Crystal record: Pb2FeTaO6 (Pmm2)

This crystal was modelled from Pb2BiTaO6 (Pmm2; itself made from PbTiO3 by substitution) by replacing Bi by Fe.

rVV10: plane-wave DFT (our DFT code), gave the structure
optB86b-vdW+U: plane-wave DFT (VASP; U = 4.3 eV on Fe d), at the rVV10 geometry

Computing times, on virtual CPUs of a shared Intel Xeon (Granite Rapids) server
Method | k-points | One run
rVV10 (our DFT code) | 9×4×6 | 2.2 min on 4 CPUs
optB86b-vdW+U (VASP) | 9×4×6 | not given
r2SCAN+rVV10 (VASP) | 9×4×6 | not given
HSE06 (our DFT code) | 5×3×4 | 6 min on 2 CPUs
One run is the wall time to compute the 10-atom cell from scratch, at fixed geometry with those k-points, plus any analysis of its bands, orbitals and charges, which differs between methods.

The cell's proportions changed by 41% as it relaxed. The density of states is a broadened average over interpolated bands, and can be 20% or more from the value at the Fermi level itself. rVV10 often misses the gap of magnetic compounds like this one. Bulk Pb2FeTaO6 was computed with parallel spins. At its relaxed geometry under rVV10, the lower of two antiparallel starts ends about 115 meV per magnetic atom lower, so the moment, gap and stability given are not the ground state's. The geometry comes from the rVV10 functional, which tends to make lattice constants too large, by up to about 3%.

{"space_group": "Pmm2 (No. 25)", "abc_angstrom": [3.985, 8.298, 4.02], "angles": [90, 90, 90], "sites": [["O", "2h", 0.5, 0.2412, 0.4892], ["O", "1a", 0, 0, 0.4889], ["O", "1c", 0.5, 0, 0.9748], ["O", "1b", 0, 0.5, 0.4718], ["O", "1d", 0.5, 0.5, 0.9657], ["Ta", "1c", 0.5, 0, 0.4519], ["Pb", "2g", 0, 0.2805, 0.9178], ["Fe", "1d", 0.5, 0.5, 0.4524]]}

Property | Method and value
Formation energy (eV/atom) | rVV10 gives −1.952
Spin moment per atom (μB) | rVV10 gives 0.40, optB86b-vdW+U gives 0.50
Volume per atom (Å³) | rVV10 gives 13.29
Density of states at E_F (states/eV per atom) | rVV10 gives 0.28

It has no band gap in rVV10, and the states at the Fermi level are mainly Fe d. r2SCAN+rVV10 in the program VASP disagrees on the density of states at E_F, giving 0.10 states/eV per atom.

A sample of this composition has been made, with a cell that fits R3m (Ivanov et al., 2001).